Relaxed structures: Zr4Fe7Ge6

Biaxial strain was applied to Zr4Fe7Ge6 in the (001) plane. Positive strain is tensile. The atoms and the rest of the lattice relaxed, so that the only stress is the imposed one.

Zr4Fe7Ge6 (Im-3m), spin-polarized, relaxed in r2SCAN (VASP):
{"group": "Im-3m", "cell": {"a": 8.05}, "sites": [["Fe", "2a", 0, 0, 0], ["Fe", "12d", 0, 0.25, 0.5], ["Ge", "12e", 0, 0, 0.3138], ["Zr", "8c", 0.25, 0.25, 0.25]]}

Zr4Fe7Ge6 (Im-3m), +1.5% biaxial strain in the (001) plane, spin-polarized, relaxed in r2SCAN (VASP):
{"group": "I4/mmm", "cell": {"a": 8.172, "c": 7.91}, "sites": [["Fe", "2a", 0, 0, 0], ["Fe", "4d", 0, 0.5, 0.25], ["Fe", "8j", 0, 0.2544, 0.5], ["Ge", "4e", 0, 0, 0.3179], ["Ge", "8i", 0, 0.3124, 0], ["Zr", "8f", 0.25, 0.25, 0.25]]}

Zr4Fe7Ge6 (Im-3m), +1.5% biaxial strain in the (001) plane, spin-polarized, relaxed in PBEsol (GPAW) (doubtful):
{"group": "I4/mmm", "cell": {"a": 7.944, "c": 7.743}, "sites": [["Fe", "2a", 0, 0, 0], ["Fe", "4d", 0, 0.5, 0.25], ["Fe", "8j", 0, 0.2518, 0.5], ["Ge", "4e", 0, 0, 0.3154], ["Ge", "8i", 0, 0.3139, 0], ["Zr", "8f", 0.25, 0.25, 0.25]]}

Zr4Fe7Ge6 (Im-3m), +3% biaxial strain in the (001) plane, spin-polarized, relaxed in r2SCAN (VASP):
{"group": "I4/mmm", "cell": {"a": 8.292, "c": 7.753}, "sites": [["Fe", "2a", 0, 0, 0], ["Fe", "4d", 0, 0.5, 0.25], ["Fe", "8j", 0, 0.2583, 0.5], ["Ge", "4e", 0, 0, 0.3214], ["Ge", "8i", 0, 0.3089, 0], ["Zr", "8f", 0.25, 0.25, 0.25]]}

Zr4Fe7Ge6 (Im-3m), +3% biaxial strain in the (001) plane, spin-polarized, relaxed in PBEsol (GPAW) (doubtful):
{"group": "I4/mmm", "cell": {"a": 8.061, "c": 7.663}, "sites": [["Fe", "2a", 0, 0, 0], ["Fe", "4d", 0, 0.5, 0.25], ["Fe", "8j", 0, 0.2535, 0.5], ["Ge", "4e", 0, 0, 0.3171], ["Ge", "8i", 0, 0.3142, 0], ["Zr", "8f", 0.25, 0.25, 0.25]]}

Zr4Fe7Ge6 (Im-3m), +4.5% biaxial strain in the (001) plane, spin-polarized, relaxed in r2SCAN (VASP) (doubtful: two programs disagree under PBEsol):
{"group": "I4/mmm", "cell": {"a": 8.413, "c": 7.634}, "sites": [["Fe", "2a", 0, 0, 0], ["Fe", "4d", 0, 0.5, 0.25], ["Fe", "8j", 0, 0.2605, 0.5], ["Ge", "4e", 0, 0, 0.3238], ["Ge", "8i", 0, 0.3079, 0], ["Zr", "8f", 0.25, 0.25, 0.25]]}

Zr4Fe7Ge6 (Im-3m), +4.5% biaxial strain in the (001) plane, spin-polarized, relaxed in PBEsol (GPAW) (doubtful):
{"group": "I4/mmm", "cell": {"a": 8.178, "c": 7.581}, "sites": [["Fe", "2a", 0, 0, 0], ["Fe", "4d", 0, 0.5, 0.25], ["Fe", "8j", 0, 0.2555, 0.5], ["Ge", "4e", 0, 0, 0.3187], ["Ge", "8i", 0, 0.3145, 0], ["Zr", "8f", 0.25, 0.25, 0.25]]}

Zr4Fe7Ge6 (Im-3m), +4.5% biaxial strain in the (001) plane, other dimensions held, spin-polarized, relaxed in r2SCAN (VASP):
{"group": "I4/mmm", "cell": {"a": 8.413, "c": 8.051}, "sites": [["Fe", "2a", 0, 0, 0], ["Fe", "4d", 0, 0.5, 0.25], ["Fe", "8j", 0, 0.2547, 0.5], ["Ge", "4e", 0, 0, 0.3207], ["Ge", "8i", 0, 0.3148, 0], ["Zr", "8f", 0.25, 0.25, 0.25]]}

Zr4Fe7Ge6 (Im-3m), +4.5% biaxial strain in the (001) plane, other dimensions held, spin-polarized, relaxed in PBEsol (GPAW) (doubtful):
{"group": "I4/mmm", "cell": {"a": 8.178, "c": 7.826}, "sites": [["Fe", "2a", 0, 0, 0], ["Fe", "4d", 0, 0.5, 0.25], ["Fe", "8j", 0, 0.2533, 0.5], ["Ge", "4e", 0, 0, 0.3187], ["Ge", "8i", 0, 0.3169, 0], ["Zr", "8f", 0.25, 0.25, 0.25]]}
